Relaxed structures: InVO4

In InVO4, a fraction x of the In atoms was replaced by Ga. Every composition used one cell of 12 atoms with 2 of these sites, and the atoms and the lattice relaxed.

InVO4 (Cmcm), relaxed in PBEsol+U (our DFT code):
{"group": "Cmcm", "cell": {"a": 5.743, "b": 8.551, "c": 6.641}, "sites": [["In", "4a", 0, 0, 0], ["O", "8f", 0, 0.247, 0.5453], ["O", "8g", 0.2431, 0.0254, 0.25], ["V", "4c", 0, 0.3588, 0.75]]}

InGaV2O8 (C2/m), relaxed in PBEsol+U (our DFT code):
{"group": "C2/m", "cell": {"a": 8.372, "b": 5.647, "c": 6.351, "beta": 90.1}, "sites": [["Ga", "2c", 0, 0, 0.5], ["In", "2a", 0, 0, 0], ["O", "4i", 0.2312, 0, 0.4619], ["O", "4i", 0.2457, 0.5, 0.9612], ["O", "8j", 0.0234, 0.238, 0.7313], ["V", "4i", 0.1418, 0.5, 0.738]]}

InGaV2O8 (C2/m), relaxed in SCAN+rVV10 (VASP):
{"group": "C2/m", "cell": {"a": 8.278, "b": 5.653, "c": 6.324, "beta": 90.24}, "sites": [["Ga", "2c", 0, 0, 0.5], ["In", "2a", 0, 0, 0], ["O", "4i", 0.2338, 0, 0.5347], ["O", "4i", 0.2427, 0.5, 0.038], ["O", "8j", 0.0203, 0.2378, 0.2689], ["V", "4i", 0.1384, 0.5, 0.2625]]}

InGaV2O8 (C2/m), relaxed in r2SCAN+D3(BJ)-ATM (our DFT code):
{"group": "C2/m", "cell": {"a": 8.306, "b": 5.642, "c": 6.327, "beta": 90.03}, "sites": [["Ga", "2c", 0, 0, 0.5], ["In", "2a", 0, 0, 0], ["O", "4i", 0.2327, 0, 0.5371], ["O", "4i", 0.2434, 0.5, 0.0382], ["O", "8j", 0.0217, 0.2378, 0.2691], ["V", "4i", 0.1399, 0.5, 0.2621]]}

GaVO4 (Cmcm), relaxed in PBEsol+U (our DFT code):
{"group": "Cmcm", "cell": {"a": 5.578, "b": 8.215, "c": 6.031}, "sites": [["Ga", "4a", 0, 0, 0], ["O", "8f", 0, 0.2375, 0.5295], ["O", "8g", 0.2341, 0.0207, 0.25], ["V", "4c", 0, 0.3575, 0.75]]}

GaVO4 (Cmcm), relaxed in SCAN+rVV10 (VASP):
{"group": "Cmcm", "cell": {"a": 5.567, "b": 8.156, "c": 5.988}, "sites": [["Ga", "4a", 0, 0, 0], ["O", "8f", 0, 0.2389, 0.5266], ["O", "8g", 0.2344, 0.0188, 0.25], ["V", "4c", 0, 0.3589, 0.75]]}
